Relaxed structures: Si2CGe

Biaxial strain was applied to Si2CGe in the (0001) plane. Positive strain is tensile. Indices refer to the conventional cell of the ordered crystal (P63mc). The atoms and the rest of the lattice relaxed, so that the only stress is the imposed one.

Si2CGe (P63mc), relaxed in r2SCAN:
{"group": "P6_3mc", "cell": {"a": 3.459, "c": 11.756}, "sites": [["C", "2b", "1/3", "2/3", 0.2514], ["Ge", "2a", 0, 0, 0.0046], ["Si", "2a", 0, 0, 0.2056], ["Si", "2b", "1/3", "2/3", 0.4144]]}

Si2CGe (P63mc), relaxed in PBEsol:
{"group": "P6_3mc", "cell": {"a": 3.43, "c": 11.81}, "sites": [["C", "2b", "1/3", "2/3", 0.2505], ["Ge", "2a", 0, 0, 0.0062], ["Si", "2a", 0, 0, 0.207], ["Si", "2b", "1/3", "2/3", 0.4123]]}

Si2CGe (P63mc), relaxed in r2SCAN+D3(BJ):
{"group": "P6_3mc", "cell": {"a": 3.442, "c": 11.723}, "sites": [["C", "2b", "1/3", "2/3", 0.2511], ["Ge", "2a", 0, 0, 0.005], ["Si", "2a", 0, 0, 0.2057], ["Si", "2b", "1/3", "2/3", 0.4142]]}

Si2CGe (P63mc), -0.75% biaxial strain in the (0001) plane, relaxed in r2SCAN:
{"group": "P6_3mc", "cell": {"a": 3.433, "c": 11.791}, "sites": [["C", "2b", "1/3", "2/3", 0.2513], ["Ge", "2a", 0, 0, 0.0052], ["Si", "2a", 0, 0, 0.2057], ["Si", "2b", "1/3", "2/3", 0.4138]]}

Si2CGe (P63mc), -0.75% biaxial strain in the (0001) plane, relaxed in PBEsol:
{"group": "P6_3mc", "cell": {"a": 3.404, "c": 11.859}, "sites": [["C", "2b", "1/3", "2/3", 0.2506], ["Ge", "2a", 0, 0, 0.0069], ["Si", "2a", 0, 0, 0.207], ["Si", "2b", "1/3", "2/3", 0.4115]]}

Si2CGe (P63mc), -0.75% biaxial strain in the (0001) plane, relaxed in r2SCAN+D3(BJ):
{"group": "P6_3mc", "cell": {"a": 3.417, "c": 11.76}, "sites": [["C", "2b", "1/3", "2/3", 0.2511], ["Ge", "2a", 0, 0, 0.0056], ["Si", "2a", 0, 0, 0.2058], ["Si", "2b", "1/3", "2/3", 0.4135]]}

Si2CGe (P63mc), -1.5% biaxial strain in the (0001) plane, relaxed in r2SCAN:
{"group": "P6_3mc", "cell": {"a": 3.407, "c": 11.833}, "sites": [["C", "2b", "1/3", "2/3", 0.2513], ["Ge", "2a", 0, 0, 0.0059], ["Si", "2a", 0, 0, 0.2058], ["Si", "2b", "1/3", "2/3", 0.413]]}

Si2CGe (P63mc), -1.5% biaxial strain in the (0001) plane, relaxed in PBEsol:
{"group": "P6_3mc", "cell": {"a": 3.378, "c": 11.934}, "sites": [["C", "2b", "1/3", "2/3", 0.2506], ["Ge", "2a", 0, 0, 0.0077], ["Si", "2a", 0, 0, 0.2072], ["Si", "2b", "1/3", "2/3", 0.4104]]}

Si2CGe (P63mc), -1.5% biaxial strain in the (0001) plane, relaxed in r2SCAN+D3(BJ):
{"group": "P6_3mc", "cell": {"a": 3.391, "c": 11.799}, "sites": [["C", "2b", "1/3", "2/3", 0.2511], ["Ge", "2a", 0, 0, 0.0062], ["Si", "2a", 0, 0, 0.2059], ["Si", "2b", "1/3", "2/3", 0.4128]]}

Si2CGe (P63mc), -2.25% biaxial strain in the (0001) plane, relaxed in r2SCAN:
{"group": "P6_3mc", "cell": {"a": 3.382, "c": 11.868}, "sites": [["C", "2b", "1/3", "2/3", 0.2513], ["Ge", "2a", 0, 0, 0.0064], ["Si", "2a", 0, 0, 0.2058], ["Si", "2b", "1/3", "2/3", 0.4125]]}

Si2CGe (P63mc), -2.25% biaxial strain in the (0001) plane, relaxed in PBEsol:
{"group": "P6_3mc", "cell": {"a": 3.353, "c": 12.069}, "sites": [["C", "2b", "1/3", "2/3", 0.2507], ["Ge", "2a", 0, 0, 0.0091], ["Si", "2a", 0, 0, 0.2076], ["Si", "2b", "1/3", "2/3", 0.4085]]}

Si2CGe (P63mc), -2.25% biaxial strain in the (0001) plane, relaxed in r2SCAN+D3(BJ):
{"group": "P6_3mc", "cell": {"a": 3.365, "c": 11.836}, "sites": [["C", "2b", "1/3", "2/3", 0.2511], ["Ge", "2a", 0, 0, 0.0068], ["Si", "2a", 0, 0, 0.2059], ["Si", "2b", "1/3", "2/3", 0.4123]]}

Si2CGe (P63mc), -2.25% biaxial strain in the (0001) plane, other dimensions held, relaxed in r2SCAN:
{"group": "P6_3mc", "cell": {"a": 3.382, "c": 11.756}, "sites": [["C", "2b", "1/3", "2/3", 0.2509], ["Ge", "2a", 0, 0, 0.0064], ["Si", "2a", 0, 0, 0.206], ["Si", "2b", "1/3", "2/3", 0.4127]]}

Si2CGe (P63mc), -2.25% biaxial strain in the (0001) plane, other dimensions held, relaxed in PBEsol:
{"group": "P6_3mc", "cell": {"a": 3.353, "c": 11.81}, "sites": [["C", "2b", "1/3", "2/3", 0.25], ["Ge", "2a", 0, 0, 0.0084], ["Si", "2a", 0, 0, 0.2075], ["Si", "2b", "1/3", "2/3", 0.4101]]}

Si2CGe (P63mc), -2.25% biaxial strain in the (0001) plane, other dimensions held, relaxed in r2SCAN+D3(BJ):
{"group": "P6_3mc", "cell": {"a": 3.365, "c": 11.722}, "sites": [["C", "2b", "1/3", "2/3", 0.2507], ["Ge", "2a", 0, 0, 0.0068], ["Si", "2a", 0, 0, 0.206], ["Si", "2b", "1/3", "2/3", 0.4125]]}
